Relaxed structures: Ti2VNi3

A uniaxial stress strained Ti2VNi3 along [1-100]. Positive strain is tensile. Indices refer to the conventional cell of the ordered crystal (R-3m). On the cubic axes of the simpler crystal in which V and Ni aren't told apart, [1-100] is of the type <211>. The atoms and the rest of the lattice relaxed, so that the only stress is the imposed one.

Ti2VNi3 (R-3m), -2% uniaxial strain along [1-100], relaxed in r2SCAN (VASP):
{"group": "C2/m", "cell": {"a": 8.186, "b": 4.845, "c": 4.744, "beta": 125.41}, "sites": [["Ni", "2c", 0, 0, 0.5], ["Ni", "4e", 0.25, 0.25, 0], ["Ti", "4i", 0.1286, 0.5, 0.3707], ["V", "2a", 0, 0, 0]]}

Ti2VNi3 (R-3m), -2% uniaxial strain along [1-100], relaxed in PBEsol (VASP):
{"group": "C2/m", "cell": {"a": 8.116, "b": 4.805, "c": 4.722, "beta": 125.24}, "sites": [["Ni", "2c", 0, 0, 0.5], ["Ni", "4f", 0.25, 0.25, 0.5], ["Ti", "4i", 0.1285, 0.5, 0.886], ["V", "2a", 0, 0, 0]]}

Ti2VNi3 (R-3m), -1% uniaxial strain along [1-100], relaxed in r2SCAN (VASP):
{"group": "C2/m", "cell": {"a": 8.176, "b": 4.832, "c": 4.743, "beta": 124.75}, "sites": [["Ni", "2c", 0, 0, 0.5], ["Ni", "4e", 0.25, 0.25, 0], ["Ti", "4i", 0.1289, 0.5, 0.3708], ["V", "2a", 0, 0, 0]]}

Ti2VNi3 (R-3m), -1% uniaxial strain along [1-100], relaxed in PBEsol (VASP):
{"group": "C2/m", "cell": {"a": 8.155, "b": 4.792, "c": 4.723, "beta": 125.06}, "sites": [["Ni", "2c", 0, 0, 0.5], ["Ni", "4e", 0.25, 0.25, 0], ["Ti", "4i", 0.1287, 0.5, 0.3711], ["V", "2a", 0, 0, 0]]}

Ti2VNi3 (R-3m), +1% uniaxial strain along [1-100], relaxed in r2SCAN (VASP):
{"group": "C2/m", "cell": {"a": 8.156, "b": 4.816, "c": 4.742, "beta": 123.45}, "sites": [["Ni", "2c", 0, 0, 0.5], ["Ni", "4e", 0.25, 0.25, 0], ["Ti", "4i", 0.1296, 0.5, 0.3708], ["V", "2a", 0, 0, 0]]}

Ti2VNi3 (R-3m), +1% uniaxial strain along [1-100], relaxed in PBEsol (VASP):
{"group": "C2/m", "cell": {"a": 8.139, "b": 4.772, "c": 4.724, "beta": 123.79}, "sites": [["Ni", "2c", 0, 0, 0.5], ["Ni", "4e", 0.25, 0.25, 0], ["Ti", "4i", 0.1292, 0.5, 0.3711], ["V", "2a", 0, 0, 0]]}

Ti2VNi3 (R-3m), +2% uniaxial strain along [1-100], relaxed in r2SCAN (VASP):
{"group": "C2/m", "cell": {"a": 8.144, "b": 4.81, "c": 4.741, "beta": 122.78}, "sites": [["Ni", "2c", 0, 0, 0.5], ["Ni", "4e", 0.25, 0.25, 0], ["Ti", "4i", 0.13, 0.5, 0.3708], ["V", "2a", 0, 0, 0]]}

Ti2VNi3 (R-3m), +2% uniaxial strain along [1-100], relaxed in PBEsol (VASP):
{"group": "C2/m", "cell": {"a": 8.13, "b": 4.763, "c": 4.724, "beta": 123.15}, "sites": [["Ni", "2c", 0, 0, 0.5], ["Ni", "4e", 0.25, 0.25, 0], ["Ti", "4i", 0.1295, 0.5, 0.3711], ["V", "2a", 0, 0, 0]]}

Ti2VNi3 (R-3m), +2% uniaxial strain along [1-100], other dimensions held, relaxed in r2SCAN (VASP):
{"group": "C2/m", "cell": {"a": 8.186, "b": 4.823, "c": 4.775, "beta": 123.2}, "sites": [["Ni", "2c", 0, 0, 0.5], ["Ni", "4e", 0.25, 0.25, 0], ["Ti", "4i", 0.1298, 0.5, 0.3703], ["V", "2a", 0, 0, 0]]}

Ti2VNi3 (R-3m), +2% uniaxial strain along [1-100], other dimensions held, relaxed in PBEsol (VASP):
{"group": "C2/m", "cell": {"a": 8.166, "b": 4.781, "c": 4.756, "beta": 123.53}, "sites": [["Ni", "2c", 0, 0, 0.5], ["Ni", "4e", 0.25, 0.25, 0], ["Ti", "4i", 0.1294, 0.5, 0.3706], ["V", "2a", 0, 0, 0]]}
